Relaxed structures: ZrVWC2

Films of ZrVWC2 with (11-20) faces were cut to different thicknesses. Each has the bulk's composition, and bare surfaces. The in-plane lattice was held at the bulk's, and all atoms relaxed.

The (11-20) surface of ZrVWC2 (R3m), 4.6 Å film, relaxed in PBEsol (VASP):
15
Lattice="7.4601 0 0 -1.2818 5.2004 0 0 0 16.0924" pbc="T T F"
Zr 4.074 3.952 6.436
C 6.125 0.752 6.522
C 0.193 4.442 6.485
W 2.086 1.111 6.834
V -0.641 2.637 6.757
V 7.368 0.069 8.046
Zr 4.597 1.249 8.046
C 0.678 2.048 8.046
C 5.427 3.317 8.046
W 1.503 3.933 8.046
W 2.086 1.111 9.259
V -0.641 2.637 9.335
C 6.125 0.752 9.57
C 0.193 4.442 9.607
Zr 4.074 3.952 9.657

The (11-20) surface of ZrVWC2 (R3m), 6.2 Å film, relaxed in PBEsol (VASP):
20
Lattice="7.4601 0 0 -1.2818 5.2004 0 0 0 17.6385" pbc="T T F"
Zr 4.091 3.979 6.385
C 0.125 4.461 6.405
C 6.162 0.742 6.542
W 2.029 1.089 6.747
V -0.552 2.581 6.803
Zr 4.593 1.254 8.003
C 5.444 3.295 7.987
W 1.432 3.994 7.986
V 7.419 0.026 8.089
C 0.788 1.982 8.108
V 6.778 2.626 9.55
C 0.147 4.583 9.531
Zr 3.952 3.855 9.636
C 6.085 0.694 9.652
W 2.073 1.393 9.653
V -1.193 5.181 10.836
W 1.388 3.689 10.891
C 5.521 3.342 11.096
C 0.766 1.86 11.233
Zr 4.732 1.379 11.254

The (11-20) surface of ZrVWC2 (R3m), 7.7 Å film, relaxed in PBEsol (VASP):
25
Lattice="7.4601 0 0 -1.2818 5.2004 0 0 0 19.1847" pbc="T T F"
Zr 4.097 3.944 6.381
C 0.177 4.493 6.456
C 6.194 0.71 6.557
W 2.032 1.155 6.766
V -0.549 2.586 6.809
Zr 4.586 1.218 7.972
C 5.459 3.262 7.972
V 7.407 0.024 8.092
C 0.747 2.018 8.118
W 1.425 3.995 8.051
C 6.087 0.662 9.592
W 2.059 1.348 9.592
V -0.644 2.613 9.592
Zr 3.998 3.807 9.592
C 0.133 4.563 9.592
V 7.407 0.024 11.093
C 0.747 2.018 11.067
W 1.425 3.995 11.134
Zr 4.586 1.218 11.213
C 5.459 3.262 11.212
W 2.032 1.155 12.419
V -0.549 2.586 12.375
C 6.194 0.71 12.627
C 0.177 4.493 12.728
Zr 4.097 3.944 12.804

The (11-20) surface of ZrVWC2 (R3m), 9.3 Å film, relaxed in PBEsol (VASP):
30
Lattice="7.4601 0 0 -1.2818 5.2004 0 0 0 20.7309" pbc="T T F"
Zr 4.153 3.945 6.368
C 0.168 4.482 6.44
C 6.198 0.725 6.532
W 2.028 1.142 6.775
V -0.537 2.579 6.793
Zr 4.596 1.215 7.959
C 5.483 3.252 7.99
W 1.416 4.011 8.049
V 7.421 0.022 8.119
C 0.758 2.016 8.123
C 6.099 0.643 9.58
W 2.031 1.368 9.642
V 6.812 2.615 9.589
Zr 3.991 3.792 9.567
C 0.09 4.597 9.588
V 7.453 0.014 11.142
C 0.731 1.997 11.143
W 1.39 3.968 11.088
Zr 4.632 1.192 11.164
C 5.458 3.244 11.151
V 6.78 2.622 12.611
C 0.118 4.617 12.608
C 6.123 0.652 12.741
W 2.057 1.411 12.682
Zr 3.955 3.815 12.772
V -1.178 5.179 13.938
W 1.387 3.742 13.956
C 5.557 3.325 14.199
C 0.809 1.882 14.291
Zr 4.794 1.345 14.363
